Relaxed structures: WTe2

Sheets with different numbers of (0001) layers were taken from layered WTe2, stacked as in the bulk. Each sheet stands free in vacuum, and its atoms and in-plane lattice relaxed.

A sheet of WTe2 (P63/mmc), 1 layer, relaxed in r2SCAN+rVV10:
3
Lattice="3.538 0 0 -1.769 3.064 0 0 0 16.661" pbc="T T F"
Te 1.769 1.021 6.532
W 0 2.043 8.331
Te 1.769 1.021 10.129

A sheet of WTe2 (P63/mmc), 2 layers, relaxed in r2SCAN+rVV10:
6
Lattice="3.5382 0 0 -1.7691 3.0642 0 0 0 23.7906" pbc="T T F"
Te 1.769 1.021 6.539
W 0 2.043 8.337
Te 1.769 1.021 10.137
Te 0 2.043 13.653
W 1.769 1.021 15.454
Te 0 2.043 17.251

A sheet of WTe2 (P63/mmc), 3 layers, relaxed in r2SCAN+rVV10:
9
Lattice="3.5385 0 0 -1.7692 3.0644 0 0 0 30.9202" pbc="T T F"
Te 1.769 1.021 6.547
W 0 2.043 8.344
Te 1.769 1.021 10.145
Te 0 2.043 13.661
W 1.769 1.021 15.46
Te 0 2.043 17.26
Te 1.769 1.021 20.776
W 0 2.043 22.576
Te 1.769 1.021 24.373

A sheet of WTe2 (P63/mmc), 4 layers, relaxed in r2SCAN+rVV10:
12
Lattice="3.5384 0 0 -1.7692 3.0643 0 0 0 38.0498" pbc="T T F"
Te 1.769 1.021 6.545
W 0 2.043 8.343
Te 1.769 1.021 10.143
Te 0 2.043 13.665
W 1.769 1.021 15.464
Te 0 2.043 17.264
Te 1.769 1.021 20.786
W 0 2.043 22.586
Te 1.769 1.021 24.385
Te 0 2.043 27.907
W 1.769 1.021 29.707
Te 0 2.043 31.505

A sheet of WTe2 (P63/mmc), 4 layers, relaxed in rVV10:
12
Lattice="3.5953 0 0 -1.7976 3.1136 0 0 0 38.0498" pbc="T T F"
Te 1.798 1.038 6.491
W 0 2.076 8.321
Te 1.798 1.038 10.153
Te 0 2.076 13.626
W 1.798 1.038 15.457
Te 0 2.076 17.288
Te 1.798 1.038 20.761
W 0 2.076 22.593
Te 1.798 1.038 24.424
Te 0 2.076 27.897
W 1.798 1.038 29.729
Te 0 2.076 31.559
